Relaxed structures: NbCoSn

Biaxial strain was applied to NbCoSn in the (001) plane. Positive strain is tensile. The atoms and the rest of the lattice relaxed, so that the only stress is the imposed one.

NbCoSn (F-43m), -1.5% biaxial strain in the (001) plane, relaxed in PBEsol (VASP):
{"group": "I-4m2", "cell": {"a": 4.103, "c": 5.95}, "sites": [["Co", "2d", 0, 0.5, 0.75], ["Nb", "2b", 0, 0, 0.5], ["Sn", "2a", 0, 0, 0]]}

NbCoSn (F-43m), -0.75% biaxial strain in the (001) plane, relaxed in PBEsol (VASP):
{"group": "I-4m2", "cell": {"a": 4.134, "c": 5.92}, "sites": [["Co", "2d", 0, 0.5, 0.75], ["Nb", "2b", 0, 0, 0.5], ["Sn", "2a", 0, 0, 0]]}

NbCoSn (F-43m), +0.75% biaxial strain in the (001) plane, relaxed in PBEsol (VASP):
{"group": "I-4m2", "cell": {"a": 4.197, "c": 5.864}, "sites": [["Co", "2d", 0, 0.5, 0.75], ["Nb", "2b", 0, 0, 0.5], ["Sn", "2a", 0, 0, 0]]}

NbCoSn (F-43m), +1.5% biaxial strain in the (001) plane, relaxed in PBEsol (VASP):
{"group": "I-4m2", "cell": {"a": 4.228, "c": 5.838}, "sites": [["Co", "2d", 0, 0.5, 0.75], ["Nb", "2b", 0, 0, 0.5], ["Sn", "2a", 0, 0, 0]]}

NbCoSn (F-43m), +1.5% biaxial strain in the (001) plane, other dimensions held, relaxed in PBEsol (VASP):
{"group": "I-4m2", "cell": {"a": 4.228, "c": 5.891}, "sites": [["Co", "2d", 0, 0.5, 0.75], ["Nb", "2b", 0, 0, 0.5], ["Sn", "2a", 0, 0, 0]]}
